Relaxed structures: ZnTe

In ZnTe, one Zn atom in 16 was replaced by Si or Pt. All runs used one cell of 32 atoms, in which the atoms and the lattice relaxed.

Si substituting for Zn in ZnTe (F-43m), 1 in 16, relaxed in r2SCAN:
{"group": "I-43m", "cell": {"a": 12.297}, "sites": [["Si", "2a", 0, 0, 0], ["Te", "8c", 0.133, 0.133, 0.133], ["Te", "24g", 0.1238, 0.1238, 0.6254], ["Zn", "6b", 0, 0, 0.5], ["Zn", "24g", 0.0002, 0.2526, 0.7474]]}

Si substituting for Zn in ZnTe (F-43m), 1 in 16, relaxed in PBEsol:
{"group": "I-43m", "cell": {"a": 12.2}, "sites": [["Si", "2a", 0, 0, 0], ["Te", "8c", 0.1327, 0.1327, 0.1327], ["Te", "24g", 0.1239, 0.1239, 0.6253], ["Zn", "6b", 0, 0, 0.5], ["Zn", "24g", 0.0005, 0.2525, 0.7475]]}

Si substituting for Zn in ZnTe (F-43m), 1 in 16, relaxed in r2SCAN+rVV10:
{"group": "I-43m", "cell": {"a": 12.231}, "sites": [["Si", "2a", 0, 0, 0], ["Te", "8c", 0.1331, 0.1331, 0.1331], ["Te", "24g", 0.1238, 0.1238, 0.6254], ["Zn", "6b", 0, 0, 0.5], ["Zn", "24g", 0.0004, 0.2526, 0.7474]]}

Si substituting for Zn in ZnTe (F-43m), 1 in 16, relaxed in HSE06:
{"group": "I-43m", "cell": {"a": 12.356}, "sites": [["Si", "2a", 0, 0, 0], ["Te", "8c", 0.1323, 0.1323, 0.1323], ["Te", "24g", 0.1238, 0.1238, 0.6254], ["Zn", "6b", 0, 0, 0.5], ["Zn", "24g", 0.0001, 0.2524, 0.7476]]}

Pt substituting for Zn in ZnTe (F-43m), 1 in 16, spin-polarized, relaxed in r2SCAN:
{"group": "I-43m", "cell": {"a": 12.211}, "sites": [["Pt", "2a", 0, 0, 0], ["Te", "8c", 0.1239, 0.1239, 0.1239], ["Te", "24g", 0.1247, 0.1247, 0.6258], ["Zn", "6b", 0, 0, 0.5], ["Zn", "24g", 0.0012, 0.2495, 0.2495]]}

Pt substituting for Zn in ZnTe (F-43m), 1 in 16, spin-polarized, relaxed in r2SCAN+rVV10:
{"group": "I-43m", "cell": {"a": 12.151}, "sites": [["Pt", "2a", 0, 0, 0], ["Te", "8c", 0.1245, 0.1245, 0.1245], ["Te", "24g", 0.1248, 0.1248, 0.6256], ["Zn", "6b", 0, 0, 0.5], ["Zn", "24g", 0.0008, 0.2497, 0.2497]]}
